Triclinic Ca2ScWS3O3 from first principles

This crystal was derived from Mg2ScWO6 (P1) by replacing 50% of the O by S in an ordered pattern, then replacing Mg by Ca.

How was it computed?
The geometry is from r2SCAN (500 eV cutoff). Values from the hybrid HSE06 and PBEsol follow a separate relaxation.

Computing times, on virtual CPUs of a shared AMD EPYC server
Method | k-points | One run
r2SCAN | 7×6×6 | 3.6 min on 1 CPU
PBEsol | 7×6×6 | 2.1 min on 1 CPU
r2SCAN+D3(BJ)-ATM | 7×6×6 | 2 min on 1 CPU
HSE06 | 7×6×6 | 93 s on 6 CPUs
One run is the wall time to compute the 10-atom cell from scratch, at fixed geometry with those k-points, plus any analysis of its bands, orbitals and charges, which differs between methods.

The cell's proportions changed by 22% as it relaxed. The formation energy's elemental references include the S8 molecule. HSE06 tends to make a metal's bands too wide and its moments too large, so a GGA is often nearer to measurement. The density of states is a broadened average over interpolated bands, and can be 20% or more from the value at the Fermi level itself. A review of the runs doubts the band gap and density of states, as a missing or small moment may come from starting with too little spin, or none.

Where are the atoms?
data_Ca2ScWS3O3
_symmetry_space_group_name_H-M 'P1'
_symmetry_Int_Tables_number 1
_cell_length_a 5.862
_cell_length_b 5.99
_cell_length_c 6.188
_cell_angle_alpha 90.76
_cell_angle_beta 117.23
_cell_angle_gamma 113.17
loop_
_atom_site_label
_atom_site_fract_x
_atom_site_fract_y
_atom_site_fract_z
S1 0.6435 0.5967 0.5214
O1 0.7305 0.603 0.0735
O2 0.3835 0.9255 0.2688
O3 0.533 0.9671 0.8849
S2 0.1098 0.43 0.9126
S3 0.0458 0.1246 0.4257
Ca1 0.9948 0.9567 0.9629
Ca2 0.1459 0.6581 0.4813
Sc1 0.5938 0.3118 0.8084
W1 0.5671 0.8005 0.1779

What does the calculation predict?
Property | Method and value
Formation energy (eV/atom) | r2SCAN gives −2.266, HSE06 gives −2.106, PBEsol gives −2.101
Volume per atom (Å³) | r2SCAN gives 17.26, HSE06 gives 17.30, PBEsol gives 16.82
Bulk modulus (GPa) | PBEsol gives 73
Density of states at E_F (states/eV per atom) | r2SCAN gives 0.30, HSE06 gives 0.23, PBEsol gives 0.30

It has no band gap in r2SCAN. It has none in HSE06 either.

What is known of its stability?
At 0 K, r2SCAN finds no imaginary vibration at the zone centre, though the machine-learned potential PET-OMAD-S finds a vibration that is very soft or unstable.